Relaxed structures: Hg7Se3Te4

In Hg7Se3Te4, every Hg atom was replaced by Mg, Zn or Cd. Each began in the structure of Hg7Se3Te4, and the atoms and the lattice relaxed within its symmetry.

Hg7Se3Te4 (R3m), relaxed in PBEsol:
{"group": "R3m", "cell": {"a": 4.493, "c": 76.953}, "sites": [["Hg", "3a", 0, 0, 0.1466], ["Hg", "3a", 0, 0, 0.2857], ["Hg", "3a", 0, 0, 0.4303], ["Hg", "3a", 0, 0, 0.5692], ["Hg", "3a", 0, 0, 0.7137], ["Hg", "3a", 0, 0, 0.8577], ["Hg", "3a", 0, 0, 0.9969], ["Se", "3a", 0, 0, 0.181], ["Se", "3a", 0, 0, 0.3202], ["Se", "3a", 0, 0, 0.8924], ["Te", "3a", 0, 0, 0.0337], ["Te", "3a", 0, 0, 0.4666], ["Te", "3a", 0, 0, 0.6058], ["Te", "3a", 0, 0, 0.7501]]}

Hg7Se3Te4 (R3m), relaxed in HISS:
{"group": "R3m", "cell": {"a": 4.498, "c": 76.912}, "sites": [["Hg", "3a", 0, 0, 0.0028], ["Hg", "3a", 0, 0, 0.1423], ["Hg", "3a", 0, 0, 0.2862], ["Hg", "3a", 0, 0, 0.4307], ["Hg", "3a", 0, 0, 0.5698], ["Hg", "3a", 0, 0, 0.7143], ["Hg", "3a", 0, 0, 0.8536], ["Se", "3a", 0, 0, 0.1077], ["Se", "3a", 0, 0, 0.6798], ["Se", "3a", 0, 0, 0.8192], ["Te", "3a", 0, 0, 0.2498], ["Te", "3a", 0, 0, 0.3941], ["Te", "3a", 0, 0, 0.5334], ["Te", "3a", 0, 0, 0.9662]]}

Hg7Se3Te4 (R3m), relaxed in HSE06:
{"group": "R3m", "cell": {"a": 4.532, "c": 77.445}, "sites": [["Hg", "3a", 0, 0, 0.0028], ["Hg", "3a", 0, 0, 0.1423], ["Hg", "3a", 0, 0, 0.2862], ["Hg", "3a", 0, 0, 0.4306], ["Hg", "3a", 0, 0, 0.5698], ["Hg", "3a", 0, 0, 0.7143], ["Hg", "3a", 0, 0, 0.8537], ["Se", "3a", 0, 0, 0.1077], ["Se", "3a", 0, 0, 0.6798], ["Se", "3a", 0, 0, 0.8192], ["Te", "3a", 0, 0, 0.2498], ["Te", "3a", 0, 0, 0.3941], ["Te", "3a", 0, 0, 0.5334], ["Te", "3a", 0, 0, 0.9661]]}

Mg7Se3Te4 (R3m), relaxed in PBEsol:
{"group": "R3m", "cell": {"a": 4.396, "c": 75.612}, "sites": [["Mg", "3a", 0, 0, 0.148], ["Mg", "3a", 0, 0, 0.2858], ["Mg", "3a", 0, 0, 0.4306], ["Mg", "3a", 0, 0, 0.5685], ["Mg", "3a", 0, 0, 0.7133], ["Mg", "3a", 0, 0, 0.8582], ["Mg", "3a", 0, 0, 0.996], ["Se", "3a", 0, 0, 0.182], ["Se", "3a", 0, 0, 0.3198], ["Se", "3a", 0, 0, 0.8922], ["Te", "3a", 0, 0, 0.0328], ["Te", "3a", 0, 0, 0.4674], ["Te", "3a", 0, 0, 0.6053], ["Te", "3a", 0, 0, 0.7501]]}

Mg7Se3Te4 (R3m), relaxed in HISS:
{"group": "R3m", "cell": {"a": 4.401, "c": 75.73}, "sites": [["Mg", "3a", 0, 0, 0.1478], ["Mg", "3a", 0, 0, 0.2858], ["Mg", "3a", 0, 0, 0.4306], ["Mg", "3a", 0, 0, 0.5685], ["Mg", "3a", 0, 0, 0.7133], ["Mg", "3a", 0, 0, 0.8582], ["Mg", "3a", 0, 0, 0.9961], ["Se", "3a", 0, 0, 0.1818], ["Se", "3a", 0, 0, 0.3198], ["Se", "3a", 0, 0, 0.8922], ["Te", "3a", 0, 0, 0.0329], ["Te", "3a", 0, 0, 0.4674], ["Te", "3a", 0, 0, 0.6054], ["Te", "3a", 0, 0, 0.7502]]}

Mg7Se3Te4 (R3m), relaxed in HSE06:
{"group": "R3m", "cell": {"a": 4.412, "c": 75.878}, "sites": [["Mg", "3a", 0, 0, 0.0039], ["Mg", "3a", 0, 0, 0.1418], ["Mg", "3a", 0, 0, 0.2867], ["Mg", "3a", 0, 0, 0.4315], ["Mg", "3a", 0, 0, 0.5695], ["Mg", "3a", 0, 0, 0.7142], ["Mg", "3a", 0, 0, 0.8522], ["Se", "3a", 0, 0, 0.1078], ["Se", "3a", 0, 0, 0.6802], ["Se", "3a", 0, 0, 0.8182], ["Te", "3a", 0, 0, 0.2498], ["Te", "3a", 0, 0, 0.3946], ["Te", "3a", 0, 0, 0.5327], ["Te", "3a", 0, 0, 0.967]]}

Zn7Se3Te4 (R3m), relaxed in PBEsol:
{"group": "R3m", "cell": {"a": 4.165, "c": 71.282}, "sites": [["Se", "3a", 0, 0, 0.1811], ["Se", "3a", 0, 0, 0.32], ["Se", "3a", 0, 0, 0.8922], ["Te", "3a", 0, 0, 0.0336], ["Te", "3a", 0, 0, 0.4669], ["Te", "3a", 0, 0, 0.6058], ["Te", "3a", 0, 0, 0.7502], ["Zn", "3a", 0, 0, 0.147], ["Zn", "3a", 0, 0, 0.2858], ["Zn", "3a", 0, 0, 0.4303], ["Zn", "3a", 0, 0, 0.5689], ["Zn", "3a", 0, 0, 0.7136], ["Zn", "3a", 0, 0, 0.8578], ["Zn", "3a", 0, 0, 0.9967]]}

Zn7Se3Te4 (R3m), relaxed in HISS:
{"group": "R3m", "cell": {"a": 4.189, "c": 71.77}, "sites": [["Se", "3a", 0, 0, 0.1811], ["Se", "3a", 0, 0, 0.3199], ["Se", "3a", 0, 0, 0.8922], ["Te", "3a", 0, 0, 0.0336], ["Te", "3a", 0, 0, 0.4669], ["Te", "3a", 0, 0, 0.6058], ["Te", "3a", 0, 0, 0.7503], ["Zn", "3a", 0, 0, 0.1469], ["Zn", "3a", 0, 0, 0.2858], ["Zn", "3a", 0, 0, 0.4303], ["Zn", "3a", 0, 0, 0.569], ["Zn", "3a", 0, 0, 0.7136], ["Zn", "3a", 0, 0, 0.8579], ["Zn", "3a", 0, 0, 0.9968]]}

Zn7Se3Te4 (R3m), relaxed in HSE06:
{"group": "R3m", "cell": {"a": 4.216, "c": 72.212}, "sites": [["Se", "3a", 0, 0, 0.1811], ["Se", "3a", 0, 0, 0.32], ["Se", "3a", 0, 0, 0.8922], ["Te", "3a", 0, 0, 0.0336], ["Te", "3a", 0, 0, 0.4669], ["Te", "3a", 0, 0, 0.6058], ["Te", "3a", 0, 0, 0.7503], ["Zn", "3a", 0, 0, 0.1469], ["Zn", "3a", 0, 0, 0.2858], ["Zn", "3a", 0, 0, 0.4303], ["Zn", "3a", 0, 0, 0.569], ["Zn", "3a", 0, 0, 0.7136], ["Zn", "3a", 0, 0, 0.8579], ["Zn", "3a", 0, 0, 0.9968]]}

Cd7Se3Te4 (R3m), relaxed in HISS:
{"group": "R3m", "cell": {"a": 4.488, "c": 76.994}, "sites": [["Cd", "3a", 0, 0, 0.1469], ["Cd", "3a", 0, 0, 0.2858], ["Cd", "3a", 0, 0, 0.4303], ["Cd", "3a", 0, 0, 0.569], ["Cd", "3a", 0, 0, 0.7136], ["Cd", "3a", 0, 0, 0.8579], ["Cd", "3a", 0, 0, 0.9968], ["Se", "3a", 0, 0, 0.1812], ["Se", "3a", 0, 0, 0.3201], ["Se", "3a", 0, 0, 0.8923], ["Te", "3a", 0, 0, 0.0335], ["Te", "3a", 0, 0, 0.4668], ["Te", "3a", 0, 0, 0.6057], ["Te", "3a", 0, 0, 0.7502]]}

Cd7Se3Te4 (R3m), held on the lattice of Hg7Se3Te4, relaxed in r2SCAN:
{"group": "R3m", "cell": {"a": 4.535, "c": 77.631}, "sites": [["Cd", "3a", 0, 0, 0.0033], ["Cd", "3a", 0, 0, 0.1421], ["Cd", "3a", 0, 0, 0.2864], ["Cd", "3a", 0, 0, 0.431], ["Cd", "3a", 0, 0, 0.5697], ["Cd", "3a", 0, 0, 0.7143], ["Cd", "3a", 0, 0, 0.853], ["Se", "3a", 0, 0, 0.1077], ["Se", "3a", 0, 0, 0.6799], ["Se", "3a", 0, 0, 0.8187], ["Te", "3a", 0, 0, 0.2498], ["Te", "3a", 0, 0, 0.3943], ["Te", "3a", 0, 0, 0.5331], ["Te", "3a", 0, 0, 0.9665]]}

Cd7Se3Te4 (R3m), held on the lattice of Hg7Se3Te4, relaxed in PBEsol:
{"group": "R3m", "cell": {"a": 4.493, "c": 76.953}, "sites": [["Cd", "3a", 0, 0, 0.1469], ["Cd", "3a", 0, 0, 0.2858], ["Cd", "3a", 0, 0, 0.4303], ["Cd", "3a", 0, 0, 0.569], ["Cd", "3a", 0, 0, 0.7136], ["Cd", "3a", 0, 0, 0.8578], ["Cd", "3a", 0, 0, 0.9968], ["Se", "3a", 0, 0, 0.1812], ["Se", "3a", 0, 0, 0.3201], ["Se", "3a", 0, 0, 0.8923], ["Te", "3a", 0, 0, 0.0335], ["Te", "3a", 0, 0, 0.4668], ["Te", "3a", 0, 0, 0.6057], ["Te", "3a", 0, 0, 0.7502]]}

Cd7Se3Te4 (R3m), held on the lattice of Hg7Se3Te4, relaxed in HISS:
{"group": "R3m", "cell": {"a": 4.498, "c": 76.91}, "sites": [["Cd", "3a", 0, 0, 0.1469], ["Cd", "3a", 0, 0, 0.2857], ["Cd", "3a", 0, 0, 0.4302], ["Cd", "3a", 0, 0, 0.569], ["Cd", "3a", 0, 0, 0.7136], ["Cd", "3a", 0, 0, 0.8578], ["Cd", "3a", 0, 0, 0.9968], ["Se", "3a", 0, 0, 0.1813], ["Se", "3a", 0, 0, 0.3201], ["Se", "3a", 0, 0, 0.8923], ["Te", "3a", 0, 0, 0.0335], ["Te", "3a", 0, 0, 0.4669], ["Te", "3a", 0, 0, 0.6057], ["Te", "3a", 0, 0, 0.7502]]}

Cd7Se3Te4 (R3m), held on the lattice of Hg7Se3Te4, relaxed in HSE06:
{"group": "R3m", "cell": {"a": 4.531, "c": 77.448}, "sites": [["Cd", "3a", 0, 0, 0.0032], ["Cd", "3a", 0, 0, 0.1421], ["Cd", "3a", 0, 0, 0.2864], ["Cd", "3a", 0, 0, 0.431], ["Cd", "3a", 0, 0, 0.5698], ["Cd", "3a", 0, 0, 0.7143], ["Cd", "3a", 0, 0, 0.8532], ["Se", "3a", 0, 0, 0.1077], ["Se", "3a", 0, 0, 0.6799], ["Se", "3a", 0, 0, 0.8188], ["Te", "3a", 0, 0, 0.2498], ["Te", "3a", 0, 0, 0.3943], ["Te", "3a", 0, 0, 0.5332], ["Te", "3a", 0, 0, 0.9664]]}
